Crystal record: Mg2Be4S3Se3 (P3m1)

Mg2Be4S3Se3 was built from Hg2Zn4S3Se3 (P3m1; itself made from ZnS by substitution) by replacing Zn by Be, then replacing Hg by Mg.

The geometry is from r2SCAN (our DFT code, 500 eV cutoff) under symmetry constraints. Values from the hybrid HSE06 (our DFT code) and PBEsol (our DFT code) follow a separate relaxation.

Computing times, on virtual CPUs of a shared AMD EPYC server
Method | k-points | One run
r2SCAN (our DFT code) | 9×9×2 | 58 s on 1 CPU
PBEsol (our DFT code) | 9×9×2 | 32 s on 1 CPU
r2SCAN+rVV10 (VASP) | 9×9×2 | not given
HSE06 (our DFT code) | 9×9×2 | 57 s on 6 CPUs
HISS+SOC (our DFT code) | 9×9×2 | 3.5 min on 16 CPUs
One run is the wall time to compute the 12-atom cell from scratch, at fixed geometry with those k-points, plus any analysis of its bands, orbitals and charges, which differs between methods.

The formation energy's elemental references include the S8 molecule.

The crystal is trigonal, P3m1 (No. 156), with a = 3.721 Å, c = 18.532 Å. Its sites are S 1c (2/3, 1/3, 0.9357), 1a (0, 0, 0.7883), 1c (2/3, 1/3, 0.2816); Be 1c (2/3, 1/3, 0.8230), 1a (0, 0, 0.6755), 1c (2/3, 1/3, 0.1690), 1b (1/3, 2/3, 0.5147); Se 1a (0, 0, 0.4740), 1b (1/3, 2/3, 0.6350), 1b (1/3, 2/3, 0.1282); Mg 1a (0, 0, 0.3355), 1b (1/3, 2/3, 0.9896). Mg has 3 S at 2.37 and 1 Se at 2.57 Å.

Band gap (eV): r2SCAN gives 3.52, HSE06 gives 3.92, PBEsol gives 2.91
Formation energy (eV/atom): r2SCAN gives −1.174, HSE06 gives −1.133, PBEsol gives −1.005
Volume per atom (Å³): r2SCAN gives 18.52, HSE06 gives 18.41, PBEsol gives 18.22
Bulk modulus (GPa): HSE06 gives 73, PBEsol gives 71
Harmonic-mean electron mass (m_e): r2SCAN gives 0.653, HSE06 gives 0.656, PBEsol gives 0.650
Harmonic-mean hole mass (m_e): r2SCAN gives 0.57, HSE06 gives 0.53, PBEsol gives 0.54

In r2SCAN the gap is indirect; the valence edge is mainly Se p.

At 0 K, r2SCAN finds no imaginary vibration at the zone centre.